Relaxed structures: Cu3In

Films of Cu3In with (100) faces were cut to different thicknesses. Each has the bulk's composition, and bare surfaces. The in-plane lattice was held at the bulk's, and all atoms relaxed.

Cu3In (I4/mmm), relaxed in r2SCAN:
{"group": "I4/mmm", "cell": {"a": 3.842, "c": 14.976}, "sites": [["Cu", "4c", 0, 0.5, 0], ["Cu", "4d", 0, 0.5, 0.25], ["Cu", "4e", 0, 0, 0.1224], ["In", "4e", 0, 0, 0.3737]]}

Cu3In (I4/mmm), relaxed in PBEsol:
{"group": "I4/mmm", "cell": {"a": 3.82, "c": 14.923}, "sites": [["Cu", "4c", 0, 0.5, 0], ["Cu", "4d", 0, 0.5, 0.25], ["Cu", "4e", 0, 0, 0.1224], ["In", "4e", 0, 0, 0.3737]]}

The (100) surface of Cu3In (I4/mmm), 3.8 Å film, relaxed in r2SCAN:
16
Lattice="14.9775 0 0 0 3.842 0 0 0 14.9097" pbc="T T F"
In 2.023 1.921 5.984
In 12.955 1.921 5.984
Cu 0 0 6.313
Cu 4.008 0 6.703
Cu 10.969 0 6.703
Cu 7.489 0 7.049
Cu 5.676 1.921 6.952
Cu 9.302 1.921 6.952
Cu 0 1.921 7.86
Cu 1.813 0 7.958
Cu 13.165 0 7.958
Cu 3.48 1.921 8.207
Cu 11.497 1.921 8.207
Cu 7.489 1.921 8.597
In 5.466 0 8.926
In 9.511 0 8.926

The (100) surface of Cu3In (I4/mmm), 3.8 Å film, relaxed in PBEsol:
16
Lattice="14.9195 0 0 0 3.8202 0 0 0 14.9097" pbc="T T F"
In 2 1.91 6.014
In 12.919 1.91 6.014
Cu 0 0 6.344
Cu 3.973 0 6.697
Cu 10.946 0 6.697
Cu 5.652 1.91 6.921
Cu 9.268 1.91 6.921
Cu 7.46 0 7.01
Cu 0 1.91 7.899
Cu 1.808 0 7.989
Cu 13.111 0 7.989
Cu 3.487 1.91 8.213
Cu 11.433 1.91 8.213
Cu 7.46 1.91 8.565
In 5.459 0 8.896
In 9.46 0 8.896

The (100) surface of Cu3In (I4/mmm), 5.7 Å film, relaxed in r2SCAN:
24
Lattice="14.9775 0 0 0 3.842 0 0 0 16.8194" pbc="T T F"
In 1.876 1.921 6.259
In 13.101 1.921 6.259
Cu 3.705 0 6.624
Cu 7.489 0 6.606
Cu 11.273 0 6.624
Cu 5.627 1.921 6.604
Cu 9.35 1.921 6.604
Cu 0 0 6.706
Cu 1.831 0 8.41
In 5.566 0 8.41
In 9.411 0 8.41
Cu 13.146 0 8.41
Cu 0 1.921 8.41
Cu 3.601 1.921 8.41
Cu 7.489 1.921 8.41
Cu 11.376 1.921 8.41
Cu 0 0 10.113
Cu 3.705 0 10.195
Cu 7.489 0 10.213
Cu 11.273 0 10.195
Cu 5.627 1.921 10.215
Cu 9.35 1.921 10.215
In 1.876 1.921 10.561
In 13.101 1.921 10.561

The (100) surface of Cu3In (I4/mmm), 5.7 Å film, relaxed in PBEsol:
24
Lattice="14.9195 0 0 0 3.8202 0 0 0 16.8194" pbc="T T F"
In 1.873 1.91 6.269
In 13.047 1.91 6.269
Cu 3.702 0 6.629
Cu 7.46 0 6.604
Cu 11.217 0 6.629
Cu 5.604 1.91 6.605
Cu 9.315 1.91 6.605
Cu 0 0 6.718
Cu 1.831 0 8.41
In 5.553 0 8.41
In 9.367 0 8.41
Cu 13.088 0 8.41
Cu 0 1.91 8.41
Cu 3.594 1.91 8.41
Cu 7.46 1.91 8.41
Cu 11.325 1.91 8.41
Cu 0 0 10.102
Cu 3.702 0 10.19
Cu 7.46 0 10.216
Cu 11.217 0 10.19
Cu 5.604 1.91 10.215
Cu 9.315 1.91 10.215
In 1.873 1.91 10.551
In 13.047 1.91 10.551

The (100) surface of Cu3In (I4/mmm), 7.6 Å film, relaxed in r2SCAN:
32
Lattice="14.9775 0 0 0 3.842 0 0 0 18.7291" pbc="T T F"
In 1.866 1.921 6.233
In 13.112 1.921 6.233
Cu 3.716 0 6.632
Cu 7.489 0 6.644
Cu 11.262 0 6.632
Cu 5.678 1.921 6.645
Cu 9.299 1.921 6.645
Cu 0 0 6.694
Cu 3.691 1.921 8.328
Cu 11.287 1.921 8.328
Cu 1.845 0 8.387
Cu 13.132 0 8.387
Cu 0 1.921 8.369
Cu 7.489 1.921 8.449
In 5.575 0 8.467
In 9.403 0 8.467
Cu 0 0 10.28
In 1.914 1.921 10.263
Cu 5.644 1.921 10.342
Cu 9.334 1.921 10.342
In 13.063 1.921 10.263
Cu 3.798 0 10.401
Cu 7.489 0 10.36
Cu 11.179 0 10.401
Cu 7.489 1.921 12.035
Cu 1.81 0 12.084
Cu 13.167 0 12.084
Cu 0 1.921 12.085
Cu 3.773 1.921 12.097
Cu 11.204 1.921 12.097
In 5.623 0 12.496
In 9.354 0 12.496

The (100) surface of Cu3In (I4/mmm), 7.6 Å film, relaxed in PBEsol:
32
Lattice="14.9195 0 0 0 3.8202 0 0 0 18.7291" pbc="T T F"
In 1.867 1.91 6.252
In 13.052 1.91 6.252
Cu 3.718 0 6.644
Cu 11.201 0 6.644
Cu 0 0 6.704
Cu 7.46 0 6.651
Cu 5.653 1.91 6.652
Cu 9.266 1.91 6.652
Cu 3.68 1.91 8.343
Cu 11.239 1.91 8.343
Cu 1.843 0 8.387
Cu 13.076 0 8.387
Cu 0 1.91 8.369
In 5.56 0 8.473
In 9.359 0 8.473
Cu 7.46 1.91 8.461
Cu 0 0 10.268
In 1.9 1.91 10.256
Cu 5.616 1.91 10.342
Cu 9.303 1.91 10.342
In 13.02 1.91 10.256
Cu 3.78 0 10.386
Cu 7.46 0 10.36
Cu 11.14 0 10.386
Cu 7.46 1.91 12.025
Cu 1.806 0 12.077
Cu 13.113 0 12.077
Cu 0 1.91 12.078
Cu 3.742 1.91 12.085
Cu 11.178 1.91 12.085
In 5.592 0 12.477
In 9.327 0 12.477

The (100) surface of Cu3In (I4/mmm), 9.5 Å film, relaxed in r2SCAN:
40
Lattice="14.9775 0 0 0 3.842 0 0 0 20.6388" pbc="T T F"
In 1.874 1.921 6.271
In 13.104 1.921 6.271
Cu 3.708 0 6.628
Cu 7.489 0 6.63
Cu 11.27 0 6.628
Cu 5.622 1.921 6.623
Cu 9.355 1.921 6.623
Cu 0 0 6.726
Cu 1.838 0 8.416
In 5.579 0 8.428
In 9.399 0 8.428
Cu 13.139 0 8.416
Cu 0 1.921 8.381
Cu 3.672 1.921 8.377
Cu 7.489 1.921 8.448
Cu 11.306 1.921 8.377
Cu 0 0 10.319
Cu 3.715 0 10.319
Cu 7.489 0 10.319
Cu 11.262 0 10.319
In 1.867 1.921 10.319
Cu 5.61 1.921 10.319
Cu 9.367 1.921 10.319
In 13.11 1.921 10.319
Cu 1.838 0 12.222
In 5.579 0 12.21
In 9.399 0 12.21
Cu 13.139 0 12.222
Cu 7.489 1.921 12.191
Cu 0 1.921 12.258
Cu 3.672 1.921 12.261
Cu 11.306 1.921 12.261
Cu 0 0 13.913
Cu 3.708 0 14.011
Cu 7.489 0 14.008
Cu 11.27 0 14.011
Cu 5.622 1.921 14.016
Cu 9.355 1.921 14.016
In 1.874 1.921 14.368
In 13.104 1.921 14.368

The (100) surface of Cu3In (I4/mmm), 9.5 Å film, relaxed in PBEsol:
40
Lattice="14.9195 0 0 0 3.8202 0 0 0 20.6388" pbc="T T F"
In 1.871 1.91 6.299
In 13.048 1.91 6.299
Cu 3.706 0 6.644
Cu 7.46 0 6.637
Cu 11.213 0 6.644
Cu 5.603 1.91 6.632
Cu 9.316 1.91 6.632
Cu 0 0 6.747
Cu 1.838 0 8.426
In 5.564 0 8.438
In 9.355 0 8.438
Cu 13.082 0 8.426
Cu 0 1.91 8.398
Cu 3.666 1.91 8.392
Cu 11.254 1.91 8.392
Cu 7.46 1.91 8.46
Cu 0 0 10.319
Cu 3.708 0 10.319
Cu 7.46 0 10.319
Cu 11.212 0 10.319
In 1.864 1.91 10.319
Cu 5.589 1.91 10.319
Cu 9.33 1.91 10.319
In 13.056 1.91 10.319
Cu 1.838 0 12.213
In 5.564 0 12.201
In 9.355 0 12.201
Cu 13.082 0 12.213
Cu 0 1.91 12.24
Cu 3.666 1.91 12.247
Cu 7.46 1.91 12.179
Cu 11.254 1.91 12.247
Cu 0 0 13.892
Cu 3.706 0 13.994
Cu 7.46 0 14.002
Cu 11.213 0 13.994
Cu 5.603 1.91 14.006
Cu 9.316 1.91 14.006
In 1.871 1.91 14.34
In 13.048 1.91 14.34
